Crystal record: Y2ScAlS6 (R3)

The starting structure is a calculated one from the Alexandria database (agm004957705).

Our DFT code relaxed the cell in r2SCAN, with our DFT code's soft PAW datasets, plane waves to 500 eV, Gaussian smearing of 0.02 eV. A copy was also relaxed with the hybrid HSE06 (VASP) and PBEsol (our DFT code).

Computing times, on virtual CPUs of a shared AMD EPYC server
Method | k-points | One run
r2SCAN (our DFT code) | 5×5×5 | 51 s on 1 CPU
PBEsol (our DFT code) | 5×5×5 | 26 s on 1 CPU
r2SCAN+D3(BJ) (our DFT code) | 5×5×5 | 20 s on 1 CPU
TM (VASP) | 5×5×5 | not given
DD-r2SCANH (VASP) | 3×3×3 | not given
HSE06 (VASP) | 3×3×3 | not given
One run is the wall time to compute the 10-atom cell from scratch, at fixed geometry with those k-points, plus any analysis of its bands, orbitals and charges, which differs between methods. One run of DD-r2SCANH (VASP) leaves out the run for its permittivity. Semilocal runs correct the energies, forces and stresses of HSE06 (VASP) for a coarse k-mesh, and a single run's time leaves them out.

The formation energy's elemental references include the S8 molecule. The HSE06 k-mesh is coarse, which can put its gap about 0.05 eV off.

data_Y2ScAlS6
_symmetry_space_group_name_H-M 'R3'
_symmetry_Int_Tables_number 146
_cell_length_a 6.606
_cell_length_b 6.606
_cell_length_c 17.338
_cell_angle_alpha 90
_cell_angle_beta 90
_cell_angle_gamma 120
loop_
_atom_site_label
_atom_site_fract_x
_atom_site_fract_y
_atom_site_fract_z
Al1 0 0 0.7048
S1 0.3311 0.0475 0.1092
S2 0.2951 0.3555 0.2808
Sc1 0 0 0.2054
Y1 0 0 0.0004
Y2 0 0 0.5006

Y has 6 S at 2.69 to 2.78 Å; Sc has 6 S at 2.54 to 2.64 Å; Al has 6 S at 2.41 to 2.50 Å.

At 0 K, r2SCAN finds no imaginary vibration at the zone centre.

Property | Method and value
Band gap (eV) | r2SCAN gives 2.27, HSE06 gives 2.89, PBEsol gives 1.83
Formation energy (eV/atom) | r2SCAN gives −2.025, HSE06 gives −1.926, PBEsol gives −1.791
Volume per atom (Å³) | r2SCAN gives 21.84, HSE06 gives 21.69, PBEsol gives 21.22
Mean static permittivity | r2SCAN gives 18.2, PBEsol gives 19.1
Bulk modulus (GPa) | PBEsol gives 78
Harmonic-mean electron mass (m_e) | r2SCAN gives 1.175, HSE06 gives 1.051, PBEsol gives 1.246

In r2SCAN the gap is indirect; the valence edge is mainly S p; the conduction edge is mainly Sc d and Y d.